Relaxed structures: MnPt3O8

Sheets with different numbers of (0001) layers were taken from layered MnPt3O8, stacked as in the bulk. Each sheet stands free in vacuum, and its atoms and in-plane lattice relaxed.

MnPt3O8 (R-3m), spin-polarized, not the ground state, relaxed in rVV10 (VASP):
{"group": "R-3m", "cell": {"a": 6.253, "c": 12.795}, "sites": [["Mn", "3a", 0, 0, 0], ["O", "6c", 0, 0, 0.257], ["O", "18h", 0.0142, 0.5071, 0.7401], ["Pt", "9e", 0, 0.5, 0]]}

MnPt3O8 (R-3m), spin-polarized, not the ground state, relaxed in LDA (our DFT code):
{"group": "R-3m", "cell": {"a": 6.084, "c": 12.623}, "sites": [["Mn", "3a", 0, 0, 0], ["O", "6c", 0, 0, 0.2587], ["O", "18h", 0.0134, 0.5067, 0.738], ["Pt", "9e", 0, 0.5, 0]]}

A sheet of MnPt3O8 (R-3m), 1 layer, spin-polarized, not the ground state, relaxed in r2SCAN+rVV10 (our DFT code):
12
Lattice="6.0875 0 0 -3.0437 5.2719 0 0 0 14.9503" pbc="T T F"
O 0 1.685 6.535
O 3.044 1.757 6.499
O -1.585 4.43 6.535
O 1.585 4.43 6.535
Mn 0 0 7.475
Pt 3.044 0 7.475
Pt -1.522 2.636 7.475
Pt 1.522 2.636 7.475
O 1.459 0.842 8.416
O 4.628 0.842 8.416
O 3.044 3.587 8.416
O 0 3.515 8.451

A sheet of MnPt3O8 (R-3m), 1 layer, spin-polarized, not the ground state, relaxed in rVV10 (VASP):
12
Lattice="6.2307 0 0 -3.1154 5.396 0 0 0 14.9503" pbc="T T F"
O 0 1.719 6.526
O 3.115 1.799 6.486
O -1.626 4.536 6.526
O 1.626 4.536 6.526
Mn 0 0 7.475
Pt 3.115 0 7.475
Pt -1.558 2.698 7.475
Pt 1.558 2.698 7.475
O 1.489 0.86 8.425
O 4.742 0.86 8.425
O 3.115 3.677 8.425
O 0 3.597 8.464

A sheet of MnPt3O8 (R-3m), 1 layer, spin-polarized, not the ground state, relaxed in LDA (our DFT code):
12
Lattice="6.0673 0 0 -3.0337 5.2545 0 0 0 14.9503" pbc="T T F"
O 3.034 1.751 6.525
O 0 1.679 6.569
O -1.58 4.415 6.569
O 1.58 4.415 6.569
Mn 0 0 7.475
Pt 3.034 0 7.475
Pt -1.517 2.627 7.475
Pt 1.517 2.627 7.475
O 1.454 0.839 8.381
O 4.614 0.839 8.381
O 0 3.503 8.425
O 3.034 3.576 8.381

A sheet of MnPt3O8 (R-3m), 2 layers, spin-polarized, not the ground state, relaxed in r2SCAN+rVV10 (our DFT code):
24
Lattice="6.097 0 0 -3.0485 5.2801 0 0 0 19.2219" pbc="T T F"
O 0 1.687 6.527
O 3.048 1.76 6.491
O -1.588 4.437 6.527
O 1.588 4.437 6.527
Mn 0 0 7.468
Pt 3.048 0 7.465
Pt -1.525 2.64 7.465
Pt 1.525 2.64 7.465
O 1.464 0.845 8.401
O 4.633 0.845 8.401
O 0 3.52 8.432
O 3.048 3.59 8.401
O 0 0 10.79
O -1.464 2.675 10.821
O 1.464 2.675 10.821
O 0 5.21 10.821
Pt 1.525 0.88 11.757
Pt 4.572 0.88 11.757
Mn 0 3.52 11.754
Pt 3.048 3.52 11.757
O 0 1.834 12.695
O 3.048 1.76 12.731
O -1.461 4.363 12.695
O 1.461 4.363 12.695

A sheet of MnPt3O8 (R-3m), 2 layers, spin-polarized, not the ground state, relaxed in rVV10 (VASP):
24
Lattice="6.2399 0 0 -3.12 5.4039 0 0 0 19.2219" pbc="T T F"
O 0 1.722 6.501
O 3.12 1.801 6.459
O -1.629 4.543 6.501
O 1.629 4.543 6.501
Pt 3.12 0 7.448
Pt -1.56 2.702 7.448
Pt 1.56 2.702 7.448
Mn 0 0 7.451
O 1.494 0.863 8.393
O 4.746 0.863 8.393
O 0 3.603 8.43
O 3.12 3.679 8.393
O 0 0 10.792
O -1.494 2.74 10.829
O 1.494 2.74 10.829
O 0 5.328 10.829
Pt 1.56 0.901 11.774
Pt 4.68 0.901 11.774
Mn 0 3.603 11.771
Pt 3.12 3.602 11.774
O 0 1.881 12.721
O -1.491 4.463 12.721
O 1.491 4.463 12.721
O 3.12 1.801 12.763

A sheet of MnPt3O8 (R-3m), 2 layers, spin-polarized, not the ground state, relaxed in LDA (our DFT code):
24
Lattice="6.0756 0 0 -3.0378 5.2616 0 0 0 19.2219" pbc="T T F"
O 0 1.68 6.601
O 3.038 1.754 6.555
O -1.583 4.422 6.601
O 1.583 4.422 6.601
Mn 0 0 7.507
Pt 3.038 0 7.504
Pt -1.519 2.631 7.504
Pt 1.519 2.631 7.504
O 1.458 0.842 8.408
O 4.617 0.842 8.408
O 0 3.508 8.448
O 3.038 3.578 8.408
O 0 0 10.774
O -1.458 2.666 10.814
O 1.458 2.666 10.814
O 0 5.192 10.814
Pt 1.519 0.877 11.718
Pt 4.556 0.877 11.718
Mn 0 3.508 11.715
Pt 3.038 3.507 11.718
O 0 1.828 12.621
O -1.455 4.348 12.621
O 1.455 4.348 12.621
O 3.038 1.754 12.666
